Relaxed structures: WMoSe2Te2

A uniaxial stress strained WMoSe2Te2 along [11-20]. Positive strain is tensile. The atoms and the rest of the lattice relaxed, so that the only stress is the imposed one.

WMoSe2Te2 (P3m1), -1.5% uniaxial strain along [11-20], relaxed in rev-vdW-DF2 (VASP):
{"group": "Cm", "cell": {"a": 5.937, "b": 3.367, "c": 13.626, "beta": 90.0}, "sites": [["Mo", "2a", 0.4999, 0.5, 0.7349], ["Se", "2a", 0.0015, 0, 0.3855], ["Se", "2a", 0.3319, 0, 0.6152], ["Te", "2a", 0.0013, 0, 0.1264], ["Te", "2a", 0.332, 0, 0.8729], ["W", "2a", 0.3334, 0, 0.265]]}

WMoSe2Te2 (P3m1), -0.75% uniaxial strain along [11-20], relaxed in rev-vdW-DF2 (VASP):
{"group": "Cm", "cell": {"a": 5.929, "b": 3.393, "c": 13.609, "beta": 90.0}, "sites": [["Mo", "2a", 0.4999, 0.5, 0.7349], ["Se", "2a", 0.0008, 0, 0.3854], ["Se", "2a", 0.3326, 0, 0.6153], ["Te", "2a", 0.0007, 0, 0.1266], ["Te", "2a", 0.3326, 0, 0.8728], ["W", "2a", 0.3334, 0, 0.265]]}

WMoSe2Te2 (P3m1), +0.75% uniaxial strain along [11-20], relaxed in rev-vdW-DF2 (VASP):
{"group": "Cm", "cell": {"a": 5.911, "b": 3.444, "c": 13.57, "beta": 90.02}, "sites": [["Mo", "2a", 0.4998, 0.5, 0.7349], ["Se", "2a", 0.001, 0, 0.3851], ["Se", "2a", 0.1657, 0.5, 0.6155], ["Te", "2a", 0.0008, 0, 0.1268], ["Te", "2a", 0.1659, 0.5, 0.8726], ["W", "2a", 0.1669, 0.5, 0.265]]}

WMoSe2Te2 (P3m1), +1.5% uniaxial strain along [11-20], relaxed in rev-vdW-DF2 (VASP):
{"group": "Cm", "cell": {"a": 5.902, "b": 3.469, "c": 13.551, "beta": 90.02}, "sites": [["Mo", "2a", 0.4993, 0.5, 0.735], ["Se", "2a", 0.0022, 0, 0.385], ["Se", "2a", 0.1645, 0.5, 0.6156], ["Te", "2a", 0.002, 0, 0.1269], ["Te", "2a", 0.1646, 0.5, 0.8725], ["W", "2a", 0.1674, 0.5, 0.265]]}

WMoSe2Te2 (P3m1), +1.5% uniaxial strain along [11-20], other dimensions held, relaxed in rev-vdW-DF2 (VASP):
{"group": "Cm", "cell": {"a": 5.92, "b": 3.469, "c": 13.593, "beta": 90.0}, "sites": [["Mo", "2a", 0.4997, 0.5, 0.735], ["Se", "2a", 0.0015, 0, 0.3845], ["Se", "2a", 0.1652, 0.5, 0.6161], ["Te", "2a", 0.0014, 0, 0.1274], ["Te", "2a", 0.1652, 0.5, 0.872], ["W", "2a", 0.167, 0.5, 0.265]]}
